BaPd2Sb2 (P4/mmm)

BaPd2Sb2 was built from BaPd2As2 (P4/mmm) by replacing As by Sb.

Method
Structure relaxed by PBEsol in the program VASP. Relaxed separately: the machine-learned potential PET-OMat-S and r2SCAN (VASP).

Computing times, on virtual CPUs of a shared Intel Xeon server
Method | k-points | One run
PBEsol (VASP) | 9×9×7 | 78 s on 1 CPU
r2SCAN (VASP) | 9×9×7 | 3.5 min on 1 CPU
PET-OMat-S | n/a | under 1 s on 1 CPU
One run is the wall time to compute the 5-atom cell from scratch, at fixed geometry with those k-points, plus any analysis of its bands, orbitals and charges, which differs between methods.

The density of states is a broadened average over interpolated bands, and can be 20% or more from the value at the Fermi level itself.

Structure
Tetragonal, P4/mmm (No. 123), with a = 4.498 Å, c = 6.097 Å
Sb 2h (1/2, 1/2, 0.255)
Pd 2e (0, 1/2, 1/2)
Ba 1a (0, 0, 0)

Stability
At 0 K, PBEsol finds no imaginary vibration at the zone centre, though PET-OMat-S finds it unstable, with imaginary vibration in a supercell of 40 atoms (down to 33i cm⁻¹).

Properties
Property | Method and value
Formation energy (eV/atom) | PBEsol gives −0.703, PET-OMat-S gives −0.691
Volume per atom (Å³) | PBEsol gives 24.67, PET-OMat-S gives 25.95, r2SCAN gives 25.89
Bulk modulus (GPa) | PET-OMat-S gives 56
Density of states at E_F (states/eV per atom) | PBEsol gives 0.40, r2SCAN gives 0.37
Highest phonon at Γ (cm⁻¹) | PBEsol gives 189, PET-OMat-S gives 174, r2SCAN gives 184

It has no band gap in PBEsol, and the states at the Fermi level are mainly Pd d and Sb p.